Relaxed structures: Cd3HgZn2Se6

In Cd3HgZn2Se6, every Se atom was replaced by S or Te. Each began in the structure of Cd3HgZn2Se6, and the atoms and the lattice relaxed within its symmetry.

Cd3HgZn2Se6 (P3m1), relaxed in optB88-vdW (SIESTA):
{"group": "P3m1", "cell": {"a": 4.272, "c": 21.183}, "sites": [["Cd", "1a", 0, 0, 0.1646], ["Cd", "1a", 0, 0, 0.8393], ["Cd", "1b", "1/3", "2/3", 0.667], ["Hg", "1a", 0, 0, 0.4913], ["Se", "1a", 0, 0, 0.0382], ["Se", "1a", 0, 0, 0.3639], ["Se", "1a", 0, 0, 0.7134], ["Se", "1b", "1/3", "2/3", 0.2112], ["Se", "1b", "1/3", "2/3", 0.5407], ["Se", "1b", "1/3", "2/3", 0.8858], ["Zn", "1b", "1/3", "2/3", 0.0038], ["Zn", "1b", "1/3", "2/3", 0.3291]]}

Cd3HgZn2S6 (P3m1), relaxed in optB88-vdW (SIESTA):
{"group": "P3m1", "cell": {"a": 4.077, "c": 20.256}, "sites": [["Cd", "1a", 0, 0, 0.1646], ["Cd", "1a", 0, 0, 0.8401], ["Cd", "1b", "1/3", "2/3", 0.6669], ["Hg", "1a", 0, 0, 0.49], ["S", "1a", 0, 0, 0.0381], ["S", "1a", 0, 0, 0.3627], ["S", "1a", 0, 0, 0.7141], ["S", "1b", "1/3", "2/3", 0.2117], ["S", "1b", "1/3", "2/3", 0.5408], ["S", "1b", "1/3", "2/3", 0.887], ["Zn", "1b", "1/3", "2/3", 0.0039], ["Zn", "1b", "1/3", "2/3", 0.3285]]}

Cd3HgZn2Te6 (P3m1), relaxed in optB88-vdW (SIESTA):
{"group": "P3m1", "cell": {"a": 4.575, "c": 22.65}, "sites": [["Cd", "1a", 0, 0, 0.1652], ["Cd", "1a", 0, 0, 0.8377], ["Cd", "1b", "1/3", "2/3", 0.6662], ["Hg", "1a", 0, 0, 0.4932], ["Te", "1a", 0, 0, 0.0387], ["Te", "1a", 0, 0, 0.3664], ["Te", "1a", 0, 0, 0.7117], ["Te", "1b", "1/3", "2/3", 0.2114], ["Te", "1b", "1/3", "2/3", 0.5399], ["Te", "1b", "1/3", "2/3", 0.884], ["Zn", "1b", "1/3", "2/3", 0.0034], ["Zn", "1b", "1/3", "2/3", 0.3305]]}

Cd3HgZn2S6 (P3m1), held on the lattice of Cd3HgZn2Se6, relaxed in PBE (ABINIT):
{"group": "P3m1", "cell": {"a": 4.27, "c": 21.139}, "sites": [["Cd", "1a", 0, 0, 0.1659], ["Cd", "1a", 0, 0, 0.8411], ["Cd", "1b", "1/3", "2/3", 0.6679], ["Hg", "1a", 0, 0, 0.4917], ["S", "1a", 0, 0, 0.0382], ["S", "1a", 0, 0, 0.3629], ["S", "1a", 0, 0, 0.7137], ["S", "1b", "1/3", "2/3", 0.2112], ["S", "1b", "1/3", "2/3", 0.5404], ["S", "1b", "1/3", "2/3", 0.8862], ["Zn", "1b", "1/3", "2/3", 0.0019], ["Zn", "1b", "1/3", "2/3", 0.3271]]}

Cd3HgZn2S6 (P3m1), held on the lattice of Cd3HgZn2Se6, relaxed in optB88-vdW (SIESTA):
{"group": "P3m1", "cell": {"a": 4.272, "c": 21.183}, "sites": [["Cd", "1a", 0, 0, 0.1657], ["Cd", "1a", 0, 0, 0.8401], ["Cd", "1b", "1/3", "2/3", 0.6672], ["Hg", "1a", 0, 0, 0.4922], ["S", "1a", 0, 0, 0.0384], ["S", "1a", 0, 0, 0.3642], ["S", "1a", 0, 0, 0.713], ["S", "1b", "1/3", "2/3", 0.2113], ["S", "1b", "1/3", "2/3", 0.5399], ["S", "1b", "1/3", "2/3", 0.8857], ["Zn", "1b", "1/3", "2/3", 0.0025], ["Zn", "1b", "1/3", "2/3", 0.3281]]}
